Relaxed structures: MgGeBr6

Sheets with different numbers of (0001) layers were taken from layered MgGeBr6, stacked as in the bulk. Indices refer to the conventional cell of the ordered crystal (R3). Each sheet stands free in vacuum, and its atoms and in-plane lattice relaxed.

A sheet of MgGeBr6 (R3), 1 layer, relaxed in PBE+D3(BJ) (GPAW):
8
Lattice="6.5268 0 0 -3.2634 5.6524 0 0 0 15.9531" pbc="T T F"
Br -1.062 2.029 6.494
Br 2.037 3.718 6.494
Br -0.975 5.557 6.494
Mg 3.263 1.884 7.974
Ge 0 3.768 7.974
Br 1.062 2.029 9.453
Br -2.037 3.718 9.453
Br 0.975 5.557 9.453

A sheet of MgGeBr6 (R3), 2 layers, relaxed in PBE+D3(BJ) (GPAW):
16
Lattice="6.5189 0 0 -3.2594 5.6455 0 0 0 22.1266" pbc="T T F"
Br -1.057 2.021 6.481
Br 2.038 3.719 6.481
Br -0.981 5.551 6.481
Mg 3.259 1.882 7.961
Ge 0 3.764 7.958
Br 1.063 2.028 9.44
Br -2.035 3.711 9.44
Br 0.972 5.552 9.44
Br -0.996 1.775 12.684
Br 2.22 3.896 12.684
Br -1.224 5.62 12.684
Mg 0 3.764 14.137
Ge 0 0 14.169
Br 0.966 1.796 15.641
Br -2.187 3.911 15.641
Br 1.221 5.584 15.641
